Crystal record: Ba2AgP (R3m)

The starting structure is a calculated one from the Alexandria database (agm005116285).

VASP relaxed the cell in r2SCAN, with PBE PAW potentials (P, Ag, Ba_sv_GW), a 520 eV cutoff, Gaussian smearing of 0.02 eV. That geometry also served for the hybrid HSE06 (VASP).

Computing times, on virtual CPUs of a shared Intel Xeon server
Method | k-points | One run
r2SCAN (VASP) | 7×7×7 | 3.1 min on 1 CPU
TPSS (VASP) | 7×7×7 | 5.4 min on 1 CPU
SOGGA11-X (VASP) | 4×4×4 | 2.8 min on 8 CPUs
HSE06 (VASP) | 4×4×4 | 2.6 min on 8 CPUs
One run is the wall time to compute the 4-atom cell from scratch, at fixed geometry with those k-points, plus any analysis of its bands, orbitals and charges, which differs between methods.

The formation energy's elemental references include orthorhombic P. A mobility here is the drift mobility that phonons alone allow, with no impurities, defects or alloy disorder; a Hall mobility can be 0.6 to 2 times that. It is from the Boltzmann equation at the r2SCAN geometry, with bands fitted to a separate HSE06 run and spin–orbit coupling added. The phonons and couplings are PBEsol's, as the program for them takes no meta-GGA. The phonons are adjusted to match the speeds of sound and zone-centre vibrations of r2SCAN (VASP), and PBEsol's permittivity is lowered by a rule tuned to measured ones. In tests with r2SCAN the mobility was 0.7 to 1.2 times the highest measured one for the purest crystals (Si, Ge, GaAs and InP). Across 33 crystals this ratio was typically 1.3, as it was with PBEsol, and between 0.8 and 5 in four cases out of five. A change of under about 10% can be numerical.

Band gap (eV): r2SCAN gives 1.00, HSE06 gives 1.23
Formation energy (eV/atom): r2SCAN gives −0.778
Volume per atom (Å³): r2SCAN gives 38.48
Electron mobility at 300 K (mean over directions), in cm²/(V s): r2SCAN gives 111

In r2SCAN the gap is indirect; the valence edge is mainly P p. SOGGA11-X typically makes a semiconductor's gap 1.6 eV too wide. The hybrid SOGGA11-X in the program VASP disagrees on the band gap, giving 2.51 eV. AK13 in the program VASP disagrees on the band gap, giving 1.74 eV.

At 0 K, r2SCAN finds no imaginary vibration at the zone centre.

The crystal is trigonal (R3m). Its primitive cell in extended XYZ format, in Å:
4
Lattice="4.6635 0 0 -2.3317 -4.0387 0 0 2.6925 -8.1714" pbc="T T T"
P 2.332 1.346 -6.474
Ag 0 -2.692 -2.448
Ba 0 0 -0.018
Ba 0 0 -4.794